Relaxed structures: Sc5Pt4Sn

In Sc5Pt4Sn, one Sc atom in 20 (site 3 of 3) was replaced by Ti, Zr or Hf. All runs used one cell of 40 atoms, in which the atoms and the lattice relaxed.

Sc5Pt4Sn (P4/mmm), relaxed in r2SCAN:
{"group": "P4/mmm", "cell": {"a": 3.282, "c": 17.462}, "sites": [["Pt", "2h", 0.5, 0.5, 0.0925], ["Pt", "2h", 0.5, 0.5, 0.2802], ["Sc", "1a", 0, 0, 0], ["Sc", "2g", 0, 0, 0.1875], ["Sc", "2g", 0, 0, 0.3745], ["Sn", "1d", 0.5, 0.5, 0.5]]}

Sc5Pt4Sn (P4/mmm), relaxed in PBEsol:
{"group": "P4/mmm", "cell": {"a": 3.25, "c": 17.35}, "sites": [["Pt", "2h", 0.5, 0.5, 0.093], ["Pt", "2h", 0.5, 0.5, 0.2811], ["Sc", "1a", 0, 0, 0], ["Sc", "2g", 0, 0, 0.1883], ["Sc", "2g", 0, 0, 0.376], ["Sn", "1d", 0.5, 0.5, 0.5]]}

Ti substituting for Sc (site 3 of 3) in Sc5Pt4Sn (P4/mmm), 1 in 20, relaxed in r2SCAN:
{"group": "I4mm", "cell": {"a": 6.547, "c": 34.868}, "sites": [["Pt", "8c", 0.235, 0.235, 0.1419], ["Pt", "8c", 0.2449, 0.2449, 0.547], ["Pt", "8c", 0.2482, 0.2482, 0.8589], ["Pt", "8c", 0.2493, 0.2493, 0.9534], ["Sc", "2a", 0, 0, 0.0003], ["Sc", "2a", 0, 0, 0.0922], ["Sc", "2a", 0, 0, 0.3124], ["Sc", "2a", 0, 0, 0.4056], ["Sc", "2a", 0, 0, 0.4998], ["Sc", "2a", 0, 0, 0.5965], ["Sc", "2a", 0, 0, 0.6866], ["Sc", "2a", 0, 0, 0.8115], ["Sc", "2a", 0, 0, 0.9059], ["Sc", "4b", 0, 0.5, 0.0003], ["Sc", "4b", 0, 0.5, 0.0949], ["Sc", "4b", 0, 0.5, 0.1881], ["Sc", "4b", 0, 0.5, 0.3117], ["Sc", "4b", 0, 0.5, 0.4058], ["Sn", "8c", 0.2458, 0.2458, 0.2487], ["Ti", "2a", 0, 0, 0.1883]]}

Ti substituting for Sc (site 3 of 3) in Sc5Pt4Sn (P4/mmm), 1 in 20, relaxed in PBEsol:
{"group": "I4mm", "cell": {"a": 6.476, "c": 34.72}, "sites": [["Pt", "8c", 0.2379, 0.2379, 0.1422], ["Pt", "8c", 0.2459, 0.2459, 0.5472], ["Pt", "8c", 0.2486, 0.2486, 0.8586], ["Pt", "8c", 0.2493, 0.2493, 0.9532], ["Sc", "2a", 0, 0, 0.0004], ["Sc", "2a", 0, 0, 0.093], ["Sc", "2a", 0, 0, 0.3117], ["Sc", "2a", 0, 0, 0.4053], ["Sc", "2a", 0, 0, 0.4998], ["Sc", "2a", 0, 0, 0.5966], ["Sc", "2a", 0, 0, 0.6871], ["Sc", "2a", 0, 0, 0.8107], ["Sc", "2a", 0, 0, 0.9055], ["Sc", "4b", 0, 0.5, 0.0002], ["Sc", "4b", 0, 0.5, 0.0951], ["Sc", "4b", 0, 0.5, 0.1887], ["Sc", "4b", 0, 0.5, 0.3111], ["Sc", "4b", 0, 0.5, 0.4055], ["Sn", "8c", 0.2461, 0.2461, 0.2487], ["Ti", "2a", 0, 0, 0.189]]}

Zr substituting for Sc (site 3 of 3) in Sc5Pt4Sn (P4/mmm), 1 in 20, relaxed in r2SCAN:
{"group": "I4mm", "cell": {"a": 6.555, "c": 35.036}, "sites": [["Pt", "8c", 0.2457, 0.2457, 0.1398], ["Pt", "8c", 0.2488, 0.2488, 0.5464], ["Pt", "8c", 0.2496, 0.2496, 0.3597], ["Pt", "8c", 0.2499, 0.2499, 0.9536], ["Sc", "2a", 0, 0, 0.0928], ["Sc", "2a", 0, 0, 0.3123], ["Sc", "2a", 0, 0, 0.4062], ["Sc", "2a", 0, 0, 0.4999], ["Sc", "2a", 0, 0, 0.5941], ["Sc", "2a", 0, 0, 0.686], ["Sc", "2a", 0, 0, 0.8131], ["Sc", "2a", 0, 0, 0.9061], ["Sc", "2a", 0, 0, 0.9999], ["Sc", "4b", 0, 0.5, 0], ["Sc", "4b", 0, 0.5, 0.0939], ["Sc", "4b", 0, 0.5, 0.1877], ["Sc", "4b", 0, 0.5, 0.3131], ["Sc", "4b", 0, 0.5, 0.4063], ["Sn", "8c", 0.2482, 0.2482, 0.7499], ["Zr", "2a", 0, 0, 0.1895]]}

Zr substituting for Sc (site 3 of 3) in Sc5Pt4Sn (P4/mmm), 1 in 20, relaxed in PBEsol:
{"group": "I4mm", "cell": {"a": 6.488, "c": 34.843}, "sites": [["Pt", "8c", 0.2482, 0.2482, 0.1401], ["Pt", "8c", 0.2498, 0.2498, 0.4535], ["Pt", "8c", 0.2498, 0.2498, 0.5465], ["Pt", "8c", 0.2499, 0.2499, 0.3595], ["Sc", "2a", 0, 0, 0.0936], ["Sc", "2a", 0, 0, 0.3118], ["Sc", "2a", 0, 0, 0.4058], ["Sc", "2a", 0, 0, 0.5], ["Sc", "2a", 0, 0, 0.5941], ["Sc", "2a", 0, 0, 0.6868], ["Sc", "2a", 0, 0, 0.8123], ["Sc", "2a", 0, 0, 0.9059], ["Sc", "2a", 0, 0, 0.9999], ["Sc", "4b", 0, 0.5, 0.0941], ["Sc", "4b", 0, 0.5, 0.1882], ["Sc", "4b", 0, 0.5, 0.3124], ["Sc", "4b", 0, 0.5, 0.406], ["Sc", "4b", 0, 0.5, 0.5], ["Sn", "8c", 0.2489, 0.2489, 0.75], ["Zr", "2a", 0, 0, 0.1895]]}

Hf substituting for Sc (site 3 of 3) in Sc5Pt4Sn (P4/mmm), 1 in 20, relaxed in r2SCAN (doubtful):
{"group": "I4mm", "cell": {"a": 6.562, "c": 34.939}, "sites": [["Hf", "2a", 0, 0, 0.1878], ["Pt", "8c", 0.2422, 0.2422, 0.1405], ["Pt", "8c", 0.2472, 0.2472, 0.5465], ["Pt", "8c", 0.2494, 0.2494, 0.8596], ["Pt", "8c", 0.2496, 0.2496, 0.9536], ["Sc", "2a", 0, 0, 0], ["Sc", "2a", 0, 0, 0.0922], ["Sc", "2a", 0, 0, 0.3127], ["Sc", "2a", 0, 0, 0.406], ["Sc", "2a", 0, 0, 0.4998], ["Sc", "2a", 0, 0, 0.5949], ["Sc", "2a", 0, 0, 0.6866], ["Sc", "2a", 0, 0, 0.8125], ["Sc", "2a", 0, 0, 0.9062], ["Sc", "4b", 0, 0.5, 0], ["Sc", "4b", 0, 0.5, 0.0941], ["Sc", "4b", 0, 0.5, 0.188], ["Sc", "4b", 0, 0.5, 0.3127], ["Sc", "4b", 0, 0.5, 0.4062], ["Sn", "8c", 0.2491, 0.2491, 0.2497]]}

Hf substituting for Sc (site 3 of 3) in Sc5Pt4Sn (P4/mmm), 1 in 20, relaxed in PBEsol:
{"group": "I4mm", "cell": {"a": 6.499, "c": 34.728}, "sites": [["Hf", "2a", 0, 0, 0.1881], ["Pt", "8c", 0.2447, 0.2447, 0.1406], ["Pt", "8c", 0.2482, 0.2482, 0.5466], ["Pt", "8c", 0.2494, 0.2494, 0.8595], ["Pt", "8c", 0.2499, 0.2499, 0.9535], ["Sc", "2a", 0, 0, 0], ["Sc", "2a", 0, 0, 0.0928], ["Sc", "2a", 0, 0, 0.3122], ["Sc", "2a", 0, 0, 0.4058], ["Sc", "2a", 0, 0, 0.4999], ["Sc", "2a", 0, 0, 0.5948], ["Sc", "2a", 0, 0, 0.6872], ["Sc", "2a", 0, 0, 0.812], ["Sc", "2a", 0, 0, 0.906], ["Sc", "4b", 0, 0.5, 0.0942], ["Sc", "4b", 0, 0.5, 0.1884], ["Sc", "4b", 0, 0.5, 0.3122], ["Sc", "4b", 0, 0.5, 0.4059], ["Sc", "4b", 0, 0.5, 0.5], ["Sn", "8c", 0.2491, 0.2491, 0.2498]]}
